Relaxed structures: Pd3In

The amount of Cu in Pd3In was varied, by putting it in place of one In atom in cells of 32 and 16 atoms. In each cell the atoms and the lattice relaxed.

Pd3In (Pm-3m), relaxed in BEEF-vdW (VASP):
{"group": "Pm-3m", "cell": {"a": 4.075}, "sites": [["In", "1a", 0, 0, 0], ["Pd", "3c", 0, 0.5, 0.5]]}

Pd3In (Pm-3m), relaxed in r2SCAN+D3(BJ)-ATM+SOC (our DFT code):
{"group": "Pm-3m", "cell": {"a": 3.986}, "sites": [["In", "1a", 0, 0, 0], ["Pd", "3c", 0, 0.5, 0.5]]}

Cu substituting for In in Pd3In (Pm-3m), 12.5% Cu, relaxed in r2SCAN (our DFT code):
{"group": "Pm-3m", "cell": {"a": 7.961}, "sites": [["Cu", "1a", 0, 0, 0], ["In", "1b", 0.5, 0.5, 0.5], ["In", "3c", 0, 0.5, 0.5], ["In", "3d", 0, 0, 0.5], ["Pd", "12i", 0, 0.2465, 0.2465], ["Pd", "12j", 0.249, 0.249, 0.5]]}

Cu substituting for In in Pd3In (Pm-3m), 12.5% Cu, relaxed in PBEsol (our DFT code):
{"group": "Pm-3m", "cell": {"a": 7.903}, "sites": [["Cu", "1a", 0, 0, 0], ["In", "1b", 0.5, 0.5, 0.5], ["In", "3c", 0, 0.5, 0.5], ["In", "3d", 0, 0, 0.5], ["Pd", "12i", 0, 0.2462, 0.2462], ["Pd", "12j", 0.2489, 0.2489, 0.5]]}

Cu substituting for In in Pd3In (Pm-3m), 12.5% Cu, relaxed in BEEF-vdW (VASP):
{"group": "Pm-3m", "cell": {"a": 8.112}, "sites": [["Cu", "1a", 0, 0, 0], ["In", "1b", 0.5, 0.5, 0.5], ["In", "3c", 0, 0.5, 0.5], ["In", "3d", 0, 0, 0.5], ["Pd", "12i", 0, 0.2468, 0.2468], ["Pd", "12j", 0.2491, 0.2491, 0.5]]}

Cu substituting for In in Pd3In (Pm-3m), 12.5% Cu, relaxed in r2SCAN+D3(BJ)-ATM+SOC (our DFT code):
{"group": "Pm-3m", "cell": {"a": 7.936}, "sites": [["Cu", "1a", 0, 0, 0], ["In", "1b", 0.5, 0.5, 0.5], ["In", "3c", 0, 0.5, 0.5], ["In", "3d", 0, 0, 0.5], ["Pd", "12i", 0, 0.2464, 0.2464], ["Pd", "12j", 0.249, 0.249, 0.5]]}

Cu substituting for In in Pd3In (Pm-3m), 12.5% Cu, relaxed in HSE06 (our DFT code):
{"group": "Pm-3m", "cell": {"a": 7.973}, "sites": [["Cu", "1a", 0, 0, 0], ["In", "1b", 0.5, 0.5, 0.5], ["In", "3c", 0, 0.5, 0.5], ["In", "3d", 0, 0, 0.5], ["Pd", "12i", 0, 0.2476, 0.2476], ["Pd", "12j", 0.2493, 0.2493, 0.5]]}

Cu substituting for In in Pd3In (Pm-3m), 12.5% Cu, relaxed in HSE12s (our DFT code):
{"group": "Pm-3m", "cell": {"a": 7.968}, "sites": [["Cu", "1a", 0, 0, 0], ["In", "1b", 0.5, 0.5, 0.5], ["In", "3c", 0, 0.5, 0.5], ["In", "3d", 0, 0, 0.5], ["Pd", "12i", 0, 0.248, 0.248], ["Pd", "12j", 0.2494, 0.2494, 0.5]]}

Cu substituting for In in Pd3In (Pm-3m), 25% Cu, relaxed in r2SCAN (our DFT code):
{"group": "Im-3m", "cell": {"a": 7.923}, "sites": [["Cu", "2a", 0, 0, 0], ["In", "6b", 0, 0, 0.5], ["Pd", "24h", 0, 0.2474, 0.2474]]}

Cu substituting for In in Pd3In (Pm-3m), 25% Cu, relaxed in PBEsol (our DFT code):
{"group": "Im-3m", "cell": {"a": 7.864}, "sites": [["Cu", "2a", 0, 0, 0], ["In", "6b", 0, 0, 0.5], ["Pd", "24h", 0, 0.2472, 0.2472]]}

Cu substituting for In in Pd3In (Pm-3m), 25% Cu, relaxed in BEEF-vdW (VASP):
{"group": "Im-3m", "cell": {"a": 8.075}, "sites": [["Cu", "2a", 0, 0, 0], ["In", "6b", 0, 0, 0.5], ["Pd", "24h", 0, 0.2477, 0.2477]]}

Cu substituting for In in Pd3In (Pm-3m), 25% Cu, relaxed in r2SCAN+D3(BJ)-ATM+SOC (our DFT code):
{"group": "Im-3m", "cell": {"a": 7.898}, "sites": [["Cu", "2a", 0, 0, 0], ["In", "6b", 0, 0, 0.5], ["Pd", "24h", 0, 0.2474, 0.2474]]}

Cu substituting for In in Pd3In (Pm-3m), 25% Cu, relaxed in HSE06 (our DFT code):
{"group": "Im-3m", "cell": {"a": 7.938}, "sites": [["Cu", "2a", 0, 0, 0], ["In", "6b", 0, 0, 0.5], ["Pd", "24h", 0, 0.2482, 0.2482]]}

Cu substituting for In in Pd3In (Pm-3m), 25% Cu, relaxed in HSE12s (our DFT code):
{"group": "Im-3m", "cell": {"a": 7.934}, "sites": [["Cu", "2a", 0, 0, 0], ["In", "6b", 0, 0, 0.5], ["Pd", "24h", 0, 0.2485, 0.2485]]}
